Relaxed structures: ScGe2

In ScGe2, every Ge atom was replaced by Mg, Si, Ga or Sn. Each began in the structure of ScGe2, and the atoms and the lattice relaxed within its symmetry.

ScGe2 (Cmcm), relaxed in r2SCAN+D3(BJ) (our DFT code):
{"group": "Cmcm", "cell": {"a": 3.854, "b": 14.862, "c": 3.771}, "sites": [["Ge", "4c", 0, 0.2517, 0.25], ["Ge", "4c", 0, 0.4433, 0.75], ["Sc", "4c", 0, 0.1023, 0.75]]}

ScGe2 (Cmcm), relaxed in HSEsol (our DFT code):
{"group": "Cmcm", "cell": {"a": 3.841, "b": 14.721, "c": 3.764}, "sites": [["Ge", "4c", 0, 0.2521, 0.25], ["Ge", "4c", 0, 0.4424, 0.75], ["Sc", "4c", 0, 0.1016, 0.75]]}

ScMg2 (Cmcm), relaxed in r2SCAN (our DFT code):
{"group": "Cmcm", "cell": {"a": 4.745, "b": 12.093, "c": 4.798}, "sites": [["Mg", "4c", 0, 0.244, 0.75], ["Mg", "4c", 0, 0.4114, 0.25], ["Sc", "4c", 0, 0.088, 0.25]]}

ScMg2 (Cmcm), relaxed in PBEsol (our DFT code):
{"group": "Cmcm", "cell": {"a": 4.648, "b": 12.289, "c": 4.726}, "sites": [["Mg", "4c", 0, 0.2444, 0.25], ["Mg", "4c", 0, 0.4128, 0.75], ["Sc", "4c", 0, 0.0865, 0.75]]}

ScMg2 (Cmcm), relaxed in r2SCAN+D3(BJ) (our DFT code):
{"group": "Cmcm", "cell": {"a": 4.716, "b": 11.961, "c": 4.765}, "sites": [["Mg", "4c", 0, 0.244, 0.75], ["Mg", "4c", 0, 0.4113, 0.25], ["Sc", "4c", 0, 0.0884, 0.25]]}

ScMg2 (Cmcm), relaxed in HSE06 (our DFT code):
{"group": "Cmcm", "cell": {"a": 4.756, "b": 12.115, "c": 4.804}, "sites": [["Mg", "4c", 0, 0.2436, 0.25], ["Mg", "4c", 0, 0.4115, 0.75], ["Sc", "4c", 0, 0.0877, 0.75]]}

ScMg2 (Cmcm), relaxed in HSEsol (our DFT code):
{"group": "Cmcm", "cell": {"a": 4.729, "b": 12.009, "c": 4.772}, "sites": [["Mg", "4c", 0, 0.2436, 0.75], ["Mg", "4c", 0, 0.4117, 0.25], ["Sc", "4c", 0, 0.0878, 0.25]]}

ScGa2 (Cmcm), relaxed in r2SCAN+D3(BJ) (our DFT code):
{"group": "Cmcm", "cell": {"a": 4.198, "b": 13.915, "c": 3.688}, "sites": [["Ga", "4c", 0, 0.2652, 0.75], ["Ga", "4c", 0, 0.4327, 0.25], ["Sc", "4c", 0, 0.0912, 0.25]]}

ScGa2 (Cmcm), relaxed in HSE06 (our DFT code):
{"group": "Cmcm", "cell": {"a": 4.237, "b": 14.064, "c": 3.731}, "sites": [["Ga", "4c", 0, 0.2654, 0.25], ["Ga", "4c", 0, 0.4323, 0.75], ["Sc", "4c", 0, 0.0905, 0.75]]}

ScGa2 (Cmcm), relaxed in HSEsol (our DFT code):
{"group": "Cmcm", "cell": {"a": 4.198, "b": 13.843, "c": 3.698}, "sites": [["Ga", "4c", 0, 0.2652, 0.25], ["Ga", "4c", 0, 0.4317, 0.75], ["Sc", "4c", 0, 0.0906, 0.75]]}

ScSn2 (Cmcm), relaxed in PBEsol (our DFT code):
{"group": "Cmcm", "cell": {"a": 4.214, "b": 15.462, "c": 4.206}, "sites": [["Sc", "4c", 0, 0.0975, 0.75], ["Sn", "4c", 0, 0.2503, 0.25], ["Sn", "4c", 0, 0.4336, 0.75]]}

ScSn2 (Cmcm), relaxed in r2SCAN+D3(BJ) (our DFT code):
{"group": "Cmcm", "cell": {"a": 4.214, "b": 15.633, "c": 4.209}, "sites": [["Sc", "4c", 0, 0.0986, 0.75], ["Sn", "4c", 0, 0.2507, 0.25], ["Sn", "4c", 0, 0.4349, 0.75]]}

ScSn2 (Cmcm), relaxed in HSE06 (our DFT code):
{"group": "Cmcm", "cell": {"a": 4.236, "b": 15.725, "c": 4.227}, "sites": [["Sc", "4c", 0, 0.0984, 0.25], ["Sn", "4c", 0, 0.2519, 0.75], ["Sn", "4c", 0, 0.435, 0.25]]}

ScSn2 (Cmcm), relaxed in HSEsol (our DFT code):
{"group": "Cmcm", "cell": {"a": 4.193, "b": 15.533, "c": 4.188}, "sites": [["Sc", "4c", 0, 0.0984, 0.75], ["Sn", "4c", 0, 0.2515, 0.25], ["Sn", "4c", 0, 0.4348, 0.75]]}

ScSn2 (Cmcm), relaxed in LDA (CP2K):
{"group": "Cmcm", "cell": {"a": 4.159, "b": 15.365, "c": 4.15}, "sites": [["Sc", "4c", 0, 0.0983, 0.75], ["Sn", "4c", 0, 0.2505, 0.25], ["Sn", "4c", 0, 0.4349, 0.75]]}

ScSi2 (Cmcm), held on the lattice of ScGe2, relaxed in r2SCAN+D3(BJ) (our DFT code):
{"group": "Cmcm", "cell": {"a": 3.854, "b": 14.862, "c": 3.771}, "sites": [["Sc", "4c", 0, 0.1033, 0.75], ["Si", "4c", 0, 0.2508, 0.25], ["Si", "4c", 0, 0.4503, 0.75]]}

ScSi2 (Cmcm), held on the lattice of ScGe2, relaxed in HSE06 (our DFT code):
{"group": "Cmcm", "cell": {"a": 3.877, "b": 14.906, "c": 3.796}, "sites": [["Sc", "4c", 0, 0.1034, 0.75], ["Si", "4c", 0, 0.2513, 0.25], ["Si", "4c", 0, 0.4497, 0.75]]}

ScSi2 (Cmcm), held on the lattice of ScGe2, relaxed in HSEsol (our DFT code):
{"group": "Cmcm", "cell": {"a": 3.841, "b": 14.721, "c": 3.764}, "sites": [["Sc", "4c", 0, 0.1028, 0.75], ["Si", "4c", 0, 0.2513, 0.25], ["Si", "4c", 0, 0.4489, 0.75]]}
